Relaxed structures: SiC

In SiC, one Si atom in 27 was replaced by In or Sn. All runs used one cell of 54 atoms, in which the atoms and the lattice relaxed.

In substituting for Si in SiC (F-43m), 1 in 27, spin-polarized, relaxed in LDA (VASP):
{"group": "F-43m", "cell": {"a": 13.096}, "sites": [["C", "4a", 0, 0, 0], ["C", "16e", 0.1571, 0.1571, 0.6571], ["C", "16e", 0.1667, 0.1667, 0.3333], ["C", "24f", 0, 0, 0.3334], ["C", "48h", 0.0001, 0.1667, 0.8333], ["In", "4d", 0.25, 0.25, 0.75], ["Si", "16e", 0.0833, 0.0833, 0.4167], ["Si", "16e", 0.0833, 0.0833, 0.0833], ["Si", "24g", 0.0832, 0.25, 0.25], ["Si", "48h", 0.0822, 0.0822, 0.7495]]}

Sn substituting for Si in SiC (F-43m), 1 in 27, relaxed in LDA (VASP):
{"group": "F-43m", "cell": {"a": 13.094}, "sites": [["C", "4a", 0, 0, 0], ["C", "16e", 0.1587, 0.1587, 0.6587], ["C", "16e", 0.1666, 0.1666, 0.3334], ["C", "24f", 0, 0, 0.3335], ["C", "48h", 0.0002, 0.1667, 0.8333], ["Si", "16e", 0.0833, 0.0833, 0.4167], ["Si", "16e", 0.0833, 0.0833, 0.0833], ["Si", "24g", 0.0833, 0.25, 0.25], ["Si", "48h", 0.0817, 0.0817, 0.7493], ["Sn", "4d", 0.25, 0.25, 0.75]]}
